Relaxed structures: GaAlP2

One point defect at a time was put into GaAlP2: Al vacancy; P-on-Al antisite; P vacancy (next to 1 Al and 3 Ga). The perfect cell has 28 atoms. Its lattice was held, and the atoms relaxed.

A neutral Al vacancy in GaAlP2 (R3m), 28-atom cell, spin-polarized, relaxed in PBEsol (VASP):
{"group": "R3", "cell": {"a": 10.205, "c": 18.896}, "sites": [["Al", "9b", 0.0547, 0.8097, 0.6653], ["Al", "9b", 0.1389, 0.4215, 0.9991], ["Ga", "3a", 0, 0, 0.5002], ["Ga", "9b", 0.0468, 0.8114, 0.1651], ["Ga", "9b", 0.1445, 0.4312, 0.5033], ["P", "3a", 0, 0, 0.12], ["P", "3a", 0, 0, 0.6248], ["P", "9b", 0.0471, 0.8095, 0.7912], ["P", "9b", 0.0492, 0.8109, 0.2912], ["P", "9b", 0.1415, 0.4283, 0.1255], ["P", "9b", 0.1581, 0.4486, 0.6276]]}

A neutral P-on-Al antisite in GaAlP2 (R3m), 28-atom cell, relaxed in PBEsol (VASP):
{"group": "R3", "cell": {"a": 10.205, "c": 18.896}, "sites": [["Al", "9b", 0.0437, 0.8076, 0.6669], ["Al", "9b", 0.1428, 0.4305, 0.0001], ["Ga", "3a", 0, 0, 0.501], ["Ga", "9b", 0.0481, 0.8088, 0.1653], ["Ga", "9b", 0.1428, 0.4289, 0.5013], ["P", "3a", 0, 0, 0.1225], ["P", "3a", 0, 0, 0.6253], ["P", "3a", 0, 0, 0.9981], ["P", "9b", 0.0456, 0.8098, 0.2906], ["P", "9b", 0.0468, 0.8099, 0.7922], ["P", "9b", 0.1377, 0.4208, 0.6262], ["P", "9b", 0.1424, 0.4295, 0.1253]]}

A neutral P vacancy (next to 1 Al and 3 Ga) in GaAlP2 (R3m), 28-atom cell, spin-polarized, relaxed in PBEsol (VASP):
{"group": "R3", "cell": {"a": 10.205, "c": 18.896}, "sites": [["Al", "3a", 0, 0, 0.8753], ["Al", "9b", 0.0459, 0.8072, 0.5219], ["Al", "9b", 0.1414, 0.4291, 0.857], ["Ga", "3a", 0, 0, 0.3572], ["Ga", "9b", 0.0443, 0.8212, 0.018], ["Ga", "9b", 0.1461, 0.431, 0.3592], ["P", "3a", 0, 0, 0.4814], ["P", "9b", 0.0455, 0.812, 0.1451], ["P", "9b", 0.0491, 0.8093, 0.6479], ["P", "9b", 0.14, 0.4258, 0.9827], ["P", "9b", 0.1483, 0.4349, 0.4861]]}
